Relaxed structures: Ta2AlC

In Ta2AlC, one Al atom in 8 was replaced by Fe, Ni or As. All runs used one cell of 32 atoms, in which the atoms and the lattice relaxed.

Fe substituting for Al in Ta2AlC (P63/mmc), 1 in 8, spin-polarized, relaxed in r2SCAN:
{"group": "P-6m2", "cell": {"a": 6.15, "c": 13.943}, "sites": [["Al", "1f", "2/3", "1/3", 0.5], ["Al", "3j", 0.0041, 0.5021, 0], ["Al", "3k", 0.1665, 0.3331, 0.5], ["C", "2h", "1/3", "2/3", 0.2493], ["C", "6n", 0.3341, 0.1671, 0.2497], ["Fe", "1a", 0, 0, 0], ["Ta", "2g", 0, 0, 0.3396], ["Ta", "2i", "2/3", "1/3", 0.1604], ["Ta", "6n", 0.0002, 0.5001, 0.34], ["Ta", "6n", 0.1659, 0.3319, 0.1599]]}

Fe substituting for Al in Ta2AlC (P63/mmc), 1 in 8, spin-polarized, relaxed in PBEsol:
{"group": "P-6m2", "cell": {"a": 6.136, "c": 13.831}, "sites": [["Al", "1f", "2/3", "1/3", 0.5], ["Al", "3j", 0.0007, 0.5003, 0], ["Al", "3k", 0.1665, 0.333, 0.5], ["C", "2h", "1/3", "2/3", 0.2484], ["C", "6n", 0.334, 0.167, 0.2493], ["Fe", "1a", 0, 0, 0], ["Ta", "2g", 0, 0, 0.3387], ["Ta", "2i", "2/3", "1/3", 0.1611], ["Ta", "6n", 0.0006, 0.5003, 0.3393], ["Ta", "6n", 0.1656, 0.3311, 0.1595]]}

Fe substituting for Al in Ta2AlC (P63/mmc), 1 in 8, spin-polarized, relaxed in HSE06:
{"group": "P-6m2", "cell": {"a": 6.147, "c": 13.923}, "sites": [["Al", "1f", "2/3", "1/3", 0.5], ["Al", "3j", 0.0056, 0.5028, 0], ["Al", "3k", 0.1665, 0.3329, 0.5], ["C", "2h", "1/3", "2/3", 0.2497], ["C", "6n", 0.3341, 0.1671, 0.2499], ["Fe", "1a", 0, 0, 0], ["Ta", "2g", 0, 0, 0.3392], ["Ta", "2i", "2/3", "1/3", 0.1608], ["Ta", "6n", 0, 0.5, 0.3398], ["Ta", "6n", 0.1662, 0.3324, 0.1608]]}

Ni substituting for Al in Ta2AlC (P63/mmc), 1 in 8, relaxed in r2SCAN:
{"group": "P-6m2", "cell": {"a": 6.152, "c": 13.873}, "sites": [["Al", "1f", "2/3", "1/3", 0.5], ["Al", "3j", 0.5023, 0.0046, 0], ["Al", "3k", 0.1662, 0.3325, 0.5], ["C", "2h", "1/3", "2/3", 0.2468], ["C", "6n", 0.3333, 0.1667, 0.2487], ["Ni", "1a", 0, 0, 0], ["Ta", "2g", 0, 0, 0.3385], ["Ta", "2i", "2/3", "1/3", 0.1609], ["Ta", "6n", 0.0009, 0.5005, 0.3393], ["Ta", "6n", 0.1653, 0.3306, 0.1579]]}

Ni substituting for Al in Ta2AlC (P63/mmc), 1 in 8, relaxed in PBEsol:
{"group": "P-6m2", "cell": {"a": 6.138, "c": 13.786}, "sites": [["Al", "1f", "2/3", "1/3", 0.5], ["Al", "3j", 0.5023, 0.0046, 0], ["Al", "3k", 0.1662, 0.3324, 0.5], ["C", "2h", "1/3", "2/3", 0.2468], ["C", "6n", 0.3333, 0.1667, 0.2487], ["Ni", "1a", 0, 0, 0], ["Ta", "2g", 0, 0, 0.3382], ["Ta", "2i", "2/3", "1/3", 0.1611], ["Ta", "6n", 0.0008, 0.5004, 0.3387], ["Ta", "6n", 0.1652, 0.3305, 0.1584]]}

Ni substituting for Al in Ta2AlC (P63/mmc), 1 in 8, relaxed in HSE06:
{"group": "P-6m2", "cell": {"a": 6.147, "c": 13.85}, "sites": [["Al", "1f", "2/3", "1/3", 0.5], ["Al", "3j", 0.5017, 0.0034, 0], ["Al", "3k", 0.1661, 0.3321, 0.5], ["C", "2h", "1/3", "2/3", 0.2468], ["C", "6n", 0.3335, 0.1668, 0.2488], ["Ni", "1a", 0, 0, 0], ["Ta", "2g", 0, 0, 0.3381], ["Ta", "2i", "2/3", "1/3", 0.1614], ["Ta", "6n", 0.0008, 0.5004, 0.3389], ["Ta", "6n", 0.1653, 0.3306, 0.1588]]}

As substituting for Al in Ta2AlC (P63/mmc), 1 in 8, relaxed in r2SCAN:
{"group": "P-6m2", "cell": {"a": 6.188, "c": 13.742}, "sites": [["Al", "1f", "2/3", "1/3", 0.5], ["Al", "3j", 0.5036, 0.0072, 0], ["Al", "3k", 0.1667, 0.3333, 0.5], ["As", "1a", 0, 0, 0], ["C", "2h", "1/3", "2/3", 0.2468], ["C", "6n", 0.3322, 0.1661, 0.2486], ["Ta", "2g", 0, 0, 0.339], ["Ta", "2i", "2/3", "1/3", 0.1589], ["Ta", "6n", 0.0004, 0.5002, 0.3383], ["Ta", "6n", 0.1655, 0.331, 0.1568]]}

As substituting for Al in Ta2AlC (P63/mmc), 1 in 8, relaxed in PBEsol:
{"group": "P-6m2", "cell": {"a": 6.17, "c": 13.674}, "sites": [["Al", "1f", "2/3", "1/3", 0.5], ["Al", "3j", 0.5037, 0.0074, 0], ["Al", "3k", 0.1668, 0.3335, 0.5], ["As", "1a", 0, 0, 0], ["C", "2h", "1/3", "2/3", 0.2471], ["C", "6n", 0.3323, 0.1661, 0.2487], ["Ta", "2g", 0, 0, 0.3387], ["Ta", "2i", "2/3", "1/3", 0.1596], ["Ta", "6n", 0.0004, 0.5002, 0.3379], ["Ta", "6n", 0.1655, 0.331, 0.1576]]}

As substituting for Al in Ta2AlC (P63/mmc), 1 in 8, relaxed in HSE06:
{"group": "P-6m2", "cell": {"a": 6.191, "c": 13.677}, "sites": [["Al", "1f", "2/3", "1/3", 0.5], ["Al", "3j", 0.504, 0.0081, 0], ["Al", "3k", 0.1668, 0.3336, 0.5], ["As", "1a", 0, 0, 0], ["C", "2h", "1/3", "2/3", 0.2468], ["C", "6n", 0.332, 0.166, 0.2484], ["Ta", "2g", 0, 0, 0.3385], ["Ta", "2i", "2/3", "1/3", 0.1595], ["Ta", "6n", 0.0004, 0.5002, 0.3376], ["Ta", "6n", 0.1655, 0.3309, 0.1573]]}
